Relaxed structures: Al8P3As2Sb3

In Al8P3As2Sb3, one As atom in 4 (site 1 of 2) was replaced by S, Ge or Se. All runs used one cell of 32 atoms, in which the atoms and the lattice relaxed.

Al8P3As2Sb3 (Cm), relaxed in r2SCAN+D3(BJ)-ATM:
{"group": "Cm", "cell": {"a": 26.759, "b": 4.075, "c": 7.063, "beta": 95.04}, "sites": [["Al", "2a", 0.1198, 0, 0.3946], ["Al", "2a", 0.1227, 0.5, 0.8502], ["Al", "2a", 0.2569, 0.5, 0.2538], ["Al", "2a", 0.2622, 0, 0.7534], ["Al", "2a", 0.3732, 0, 0.1283], ["Al", "2a", 0.3752, 0.5, 0.6212], ["Al", "2a", 0.4918, 0.5, 0.9967], ["Al", "2a", 0.4993, 0, 0.5008], ["As", "2a", 0.4651, 0, 0.1606], ["As", "2a", 0.4674, 0.5, 0.6508], ["P", "2a", 0.0894, 0.5, 0.5279], ["P", "2a", 0.3459, 0.5, 0.2828], ["P", "2a", 0.3507, 0, 0.783], ["Sb", "2a", 0.0899, 0, 0.0307], ["Sb", "2a", 0.2189, 0, 0.4127], ["Sb", "2a", 0.2218, 0.5, 0.9024]]}

S substituting for As (site 1 of 2) in Al8P3As2Sb3 (Cm), 1 in 4, relaxed in r2SCAN:
32
Lattice="-0.0003 8.1986 0.001 0.6125 4.0984 -7.0528 -13.2977 -2.0492 -0.0116" pbc="T T T"
Sb -10.337 6.172 -6.83
Sb -10.347 10.223 -6.833
Al -2.865 6.149 -6.162
Al -2.824 10.248 -6.156
As -0.43 6.148 -5.905
S -0.42 10.247 -5.931
Al -5.987 4.083 -5.279
Al -5.975 8.216 -5.275
P -3.611 4.081 -5.069
P -3.603 8.216 -5.066
Al -9.745 2.053 -4.272
Al -9.716 6.146 -4.269
Sb -7.057 6.152 -4.151
Sb -7.105 2.047 -4.149
Al 0.272 2.048 -3.494
Al 0.301 6.15 -3.526
P -10.643 8.195 -3.363
P -10.613 4.103 -3.341
Al -3.11 4.085 -2.67
Al -3.105 8.213 -2.671
As -0.657 4.11 -2.476
As -0.657 8.186 -2.477
Al -6.183 2.038 -1.737
Al -6.159 6.161 -1.725
P -3.836 2.046 -1.534
P -3.798 6.152 -1.519
Al -10.016 -0.002 -1.065
Al -9.941 4.101 -1.069
Sb -7.377 -0.004 -0.693
Sb -7.326 4.103 -0.694
Al -0.258 0.021 -0.029
Al -0.252 4.078 -0.026

S substituting for As (site 1 of 2) in Al8P3As2Sb3 (Cm), 1 in 4, relaxed in PBEsol:
32
Lattice="-0.0002 8.1783 0.0015 0.615 4.0878 -7.0451 -13.2529 -2.0443 -0.0031" pbc="T T T"
Sb -10.294 6.16 -6.811
Sb -10.305 10.193 -6.814
Al -2.869 6.133 -6.152
Al -2.817 10.223 -6.145
As -0.432 6.132 -5.892
S -0.414 10.222 -5.916
Al -5.968 4.07 -5.275
Al -5.952 8.198 -5.267
P -3.598 4.071 -5.061
P -3.586 8.196 -5.057
Al -9.709 2.048 -4.255
Al -9.671 6.13 -4.252
Sb -7.078 2.041 -4.133
Sb -7.021 6.137 -4.135
Al 0.269 2.043 -3.5
Al 0.306 6.134 -3.522
P -10.606 8.173 -3.362
P -10.571 4.094 -3.335
Al -3.11 4.076 -2.67
Al -3.1 8.191 -2.67
As -0.657 4.102 -2.476
As -0.654 8.163 -2.476
Al -6.15 2.029 -1.726
Al -6.124 6.15 -1.711
P -3.806 2.04 -1.526
P -3.766 6.137 -1.512
Al -9.996 -0.002 -1.065
Al -9.902 4.091 -1.067
Sb -7.365 -0.003 -0.692
Sb -7.296 4.092 -0.692
Al -0.261 0.015 -0.028
Al -0.255 4.074 -0.025

S substituting for As (site 1 of 2) in Al8P3As2Sb3 (Cm), 1 in 4, relaxed in HSE06:
32
Lattice="-0.0015 8.1726 -0.0083 0.6144 4.0933 -7.0541 -13.3048 -2.0408 -0.0052" pbc="T T T"
Sb -10.345 6.163 -6.83
Sb -10.362 10.203 -6.839
Al -2.856 6.134 -6.166
Al -2.82 10.224 -6.172
As -0.425 6.136 -5.915
S -0.421 10.225 -5.93
Al -5.988 4.074 -5.281
Al -5.977 8.196 -5.28
P -3.614 4.076 -5.071
P -3.606 8.198 -5.075
Al -9.746 2.051 -4.273
Al -9.715 6.133 -4.274
Sb -7.058 6.138 -4.151
Sb -7.107 2.047 -4.146
Al 0.278 2.041 -3.49
Al 0.304 6.134 -3.533
P -10.646 8.175 -3.362
P -10.617 4.096 -3.339
Al -3.113 4.079 -2.674
Al -3.108 8.183 -2.679
As -0.66 4.098 -2.476
As -0.661 8.166 -2.483
Al -6.189 2.033 -1.736
Al -6.162 6.143 -1.728
P -3.841 2.043 -1.533
P -3.802 6.135 -1.526
Al -10.024 0.001 -1.058
Al -9.946 4.092 -1.066
Sb -7.384 -0.002 -0.688
Sb -7.333 4.093 -0.694
Al -0.268 0.011 -0.033
Al -0.253 4.071 -0.03

Ge substituting for As (site 1 of 2) in Al8P3As2Sb3 (Cm), 1 in 4, relaxed in r2SCAN:
32
Lattice="0.0001 8.092 0.0001 0.6428 4.046 -7.0881 -13.5397 -2.0231 0.0249" pbc="T T T"
Sb -10.518 6.054 -6.847
Sb -10.512 10.131 -6.845
Al -2.843 6.069 -6.163
Al -2.818 10.114 -6.162
As -0.392 6.069 -5.96
Ge -0.404 10.115 -5.922
Al -6.057 4.058 -5.262
Al -6.066 8.08 -5.271
P -3.713 4.053 -5.067
P -3.719 8.085 -5.07
Al -9.932 2.019 -4.272
Al -9.95 6.074 -4.273
Sb -7.254 2.024 -4.144
Sb -7.285 6.069 -4.143
Al 0.284 10.116 -3.579
Al 0.268 6.068 -3.547
P -10.84 4.043 -3.319
P -10.822 8.095 -3.301
Al -3.104 4.055 -2.683
Al -3.108 8.083 -2.684
As -0.651 4.037 -2.47
As -0.652 8.101 -2.47
Al -6.225 2.027 -1.75
Al -6.234 6.064 -1.76
P -3.887 2.025 -1.527
P -3.907 6.067 -1.533
Al -10.095 0.001 -1.058
Al -10.139 4.045 -1.052
Sb -7.469 0 -0.668
Sb -7.497 4.045 -0.675
Al -0.257 4.088 -0.033
Al -0.254 8.05 -0.033

Ge substituting for As (site 1 of 2) in Al8P3As2Sb3 (Cm), 1 in 4, relaxed in PBEsol:
32
Lattice="0.0001 8.0651 0 0.6427 4.0326 -7.0743 -13.513 -2.0164 0.0271" pbc="T T T"
Sb -10.502 6.03 -6.832
Sb -10.496 10.1 -6.83
Al -2.839 6.049 -6.148
Al -2.817 10.08 -6.146
As -0.388 6.049 -5.949
Ge -0.403 10.081 -5.906
Al -6.059 8.051 -5.259
Al -6.048 4.047 -5.249
P -3.705 4.039 -5.056
P -3.713 8.058 -5.059
Al -9.913 2.012 -4.262
Al -9.937 6.053 -4.262
Sb -7.246 2.017 -4.129
Sb -7.283 6.048 -4.126
Al 0.292 10.083 -3.572
Al 0.27 6.047 -3.543
P -10.823 4.029 -3.312
P -10.802 8.069 -3.292
Al -3.097 4.041 -2.681
Al -3.103 8.056 -2.682
As -0.647 4.022 -2.469
As -0.648 8.076 -2.469
Al -6.208 6.042 -1.757
Al -6.199 2.023 -1.745
P -3.863 2.018 -1.52
P -3.882 6.046 -1.524
Al -10.066 0.001 -1.055
Al -10.12 4.032 -1.05
Sb -7.449 -0.001 -0.668
Sb -7.485 4.033 -0.674
Al -0.264 4.076 -0.037
Al -0.261 8.021 -0.036

Ge substituting for As (site 1 of 2) in Al8P3As2Sb3 (Cm), 1 in 4, relaxed in HSE06:
32
Lattice="0.0022 8.1135 0.0064 0.6324 4.0513 -7.052 -13.5425 -2.032 0.001" pbc="T T T"
Sb -10.528 6.06 -6.835
Sb -10.521 10.149 -6.831
Al -2.849 6.08 -6.133
Al -2.826 10.136 -6.129
As -0.399 6.079 -5.931
Ge -0.409 10.136 -5.893
Al -6.062 4.065 -5.237
Al -6.069 8.096 -5.247
P -3.72 4.059 -5.048
P -3.726 8.1 -5.049
Al -9.944 2.019 -4.271
Al -9.964 6.084 -4.268
Sb -7.266 2.021 -4.139
Sb -7.298 6.079 -4.134
Al 0.288 10.142 -3.553
Al 0.266 6.082 -3.524
P -10.845 4.048 -3.322
P -10.824 8.111 -3.299
Al -3.105 4.062 -2.672
Al -3.109 8.102 -2.67
As -0.653 4.044 -2.457
As -0.652 8.122 -2.455
Al -6.232 6.079 -1.75
Al -6.223 2.032 -1.742
P -3.889 2.027 -1.526
P -3.908 6.08 -1.529
Al -10.104 -0.002 -1.062
Al -10.153 4.052 -1.055
Sb -7.475 -0.003 -0.683
Sb -7.506 4.052 -0.69
Al -0.255 4.095 -0.024
Al -0.251 8.075 -0.021

Se substituting for As (site 1 of 2) in Al8P3As2Sb3 (Cm), 1 in 4, relaxed in r2SCAN:
32
Lattice="0 8.2172 0.0004 0.6188 4.1083 -7.0823 -13.3381 -2.0543 -0.0032" pbc="T T T"
Sb -10.338 6.174 -6.855
Sb -10.344 10.259 -6.856
Al -2.884 6.163 -6.19
Al -2.926 10.271 -6.19
As -0.437 6.163 -5.925
Se -0.406 10.271 -5.947
Al -6.014 4.101 -5.29
Al -6.012 8.225 -5.291
P -3.641 4.101 -5.081
P -3.639 8.224 -5.081
Al -9.772 2.059 -4.278
Al -9.758 6.158 -4.277
Sb -7.124 2.053 -4.162
Sb -7.101 6.164 -4.163
Al 0.306 6.163 -3.541
Al -13.032 -0.001 -3.445
P -10.647 4.11 -3.345
P -10.651 8.215 -3.348
Al -3.122 4.094 -2.684
Al -3.123 8.232 -2.685
As -0.66 4.121 -2.49
As -0.663 8.204 -2.491
Al -6.194 2.051 -1.746
Al -6.184 6.166 -1.742
P -3.844 2.054 -1.541
P -3.824 6.163 -1.538
Al -9.992 -0.001 -1.056
Al -9.973 4.11 -1.068
Sb -7.362 -0.001 -0.691
Sb -7.351 4.11 -0.692
Al -0.218 0.082 -0.064
Al -0.214 4.027 -0.063

Se substituting for As (site 1 of 2) in Al8P3As2Sb3 (Cm), 1 in 4, relaxed in PBEsol:
32
Lattice="-0.0003 8.2003 0.0002 0.6196 4.1 -7.0702 -13.2972 -2.0496 0.0022" pbc="T T T"
Sb -10.301 6.164 -6.836
Sb -10.307 10.236 -6.838
Al -2.886 6.15 -6.175
Al -2.925 10.251 -6.177
As -0.439 6.151 -5.909
Se -0.405 10.25 -5.933
Al -5.998 4.091 -5.281
Al -5.993 8.209 -5.279
P -3.629 4.095 -5.071
P -3.625 8.205 -5.071
Al -9.74 2.054 -4.262
Al -9.723 6.147 -4.262
Sb -7.101 2.048 -4.146
Sb -7.075 6.152 -4.148
Al 0.308 6.151 -3.534
Al 0.301 2.049 -3.44
P -10.611 4.103 -3.339
P -10.618 8.198 -3.345
Al -3.12 4.088 -2.683
Al -3.118 8.212 -2.683
As -0.661 4.118 -2.49
As -0.663 8.183 -2.49
Al -6.162 2.046 -1.736
Al -6.152 6.155 -1.731
P -3.815 2.049 -1.534
P -3.796 6.151 -1.533
Al -9.967 -0.001 -1.055
Al -9.938 4.102 -1.067
Sb -7.344 -0.001 -0.69
Sb -7.324 4.101 -0.691
Al -0.221 0.077 -0.065
Al -0.217 4.023 -0.063

Se substituting for As (site 1 of 2) in Al8P3As2Sb3 (Cm), 1 in 4, relaxed in r2SCAN+D3(BJ)-ATM:
32
Lattice="0.0001 8.1871 0.0003 0.6142 4.0933 -7.051 -13.2862 -2.047 -0.0075" pbc="T T T"
Sb -10.302 6.152 -6.828
Sb -10.308 10.221 -6.829
Al -2.876 6.141 -6.164
Al -2.912 10.234 -6.163
As -0.439 6.14 -5.898
Se -0.404 10.233 -5.922
Al -5.992 4.085 -5.267
Al -5.989 8.195 -5.269
P -3.626 4.085 -5.059
P -3.624 8.195 -5.06
Al -9.737 2.051 -4.262
Al -9.722 6.136 -4.261
Sb -7.101 2.045 -4.144
Sb -7.077 6.142 -4.147
Al 0.305 6.141 -3.525
Al -12.982 -0.001 -3.436
P -10.607 4.095 -3.336
P -10.611 8.185 -3.339
Al -3.11 4.078 -2.672
Al -3.112 8.202 -2.673
As -0.658 4.106 -2.482
As -0.661 8.174 -2.483
Al -6.168 2.043 -1.739
Al -6.156 6.144 -1.736
P -3.826 2.046 -1.534
P -3.804 6.141 -1.531
Al -9.956 -0.002 -1.056
Al -9.934 4.095 -1.068
Sb -7.336 -0.002 -0.69
Sb -7.323 4.096 -0.693
Al -0.22 0.082 -0.064
Al -0.216 4.012 -0.062

Se substituting for As (site 1 of 2) in Al8P3As2Sb3 (Cm), 1 in 4, relaxed in HSE06:
32
Lattice="-0.001 8.1914 -0.0071 0.6161 4.1017 -7.069 -13.3529 -2.0463 -0.0068" pbc="T T T"
Sb -10.367 10.237 -6.856
Sb -10.358 6.164 -6.849
Al -2.876 6.146 -6.179
Al -2.931 10.245 -6.194
As -0.436 6.15 -5.92
Se -0.414 10.247 -5.94
Al -6.023 4.09 -5.285
Al -6.021 8.204 -5.289
P -3.65 4.095 -5.075
P -3.649 8.203 -5.081
Al -9.779 2.055 -4.278
Al -9.764 6.146 -4.281
Sb -7.135 2.051 -4.157
Sb -7.111 6.148 -4.16
Al -13.044 4.101 -3.544
Al -13.041 0 -3.432
P -10.659 4.103 -3.345
P -10.664 8.194 -3.35
Al -3.129 4.089 -2.682
Al -3.128 8.201 -2.686
As -0.668 4.11 -2.487
As -0.671 8.183 -2.492
Al -6.204 2.047 -1.748
Al -6.192 6.148 -1.742
P -3.854 2.05 -1.539
P -3.834 6.146 -1.543
Al -10.006 0.002 -1.055
Al -9.982 4.099 -1.07
Sb -7.374 0.001 -0.692
Sb -7.363 4.099 -0.697
Al -0.221 0.079 -0.067
Al -0.212 4.016 -0.065
